Crystal record: Pd8AuGe2 (C2/m)

The starting structure is a calculated one from the Alexandria database (agm003526088).

We optimised the atoms and lattice with plane-wave r2SCAN in VASP, keeping the symmetry. We then ran SOGGA (VASP) on the result. For comparison we relaxed it with PBEsol (VASP) and the machine-learned potential MACE-MPA-0.

Computing times, on virtual CPUs of a shared Intel Xeon server
Method | k-points | One run
r2SCAN (VASP) | 9×6×9 | 2.7 min on 16 CPUs
PBEsol (VASP) | 9×6×9 | 2 min on 8 CPUs
SOGGA (VASP) | 9×6×9 | 4.5 min on 6 CPUs
MACE-MPA-0 | n/a | under 1 s on 1 CPU
One run is the wall time to compute the 11-atom cell from scratch, at fixed geometry with those k-points, plus any analysis of its bands, orbitals and charges, which differs between methods.

SOGGA is a GGA for solids, which keeps the gradient expansion to second order. The density of states is a broadened average over interpolated bands, and can be 20% or more from the value at the Fermi level itself.

Property | r2SCAN | PBEsol | MACE-MPA-0 | SOGGA
Formation energy (eV/atom) | −0.325 | −0.340 | −0.327 | n/a
Volume per atom (Å³) | 15.34 | 14.86 | 15.71 | n/a
Bulk modulus (GPa) | n/a | n/a | 139 | n/a
Density of states within 0.4 eV of E_F (states/eV per atom) | 0.43 | 0.49 | n/a | 0.50

It has no band gap in r2SCAN, and the states at the Fermi level are mainly Pd d.

At 0 K, MACE-MPA-0 finds no imaginary vibration in a supercell of 44 atoms.

{"space_group": "C2/m (No. 12)", "abc_angstrom": [14.17, 3.999, 6.441], "angles": [90, 112.38, 90], "sites": [["Ge", "4i", 0.2992, 0, 0.3231], ["Pd", "4i", 0.1001, 0, 0.4755], ["Pd", "4i", 0.8227, 0, 0.0631], ["Pd", "4i", 0.6708, 0, 0.2591], ["Pd", "4i", 0.4628, 0, 0.2644], ["Au", "2a", 0, 0, 0]]}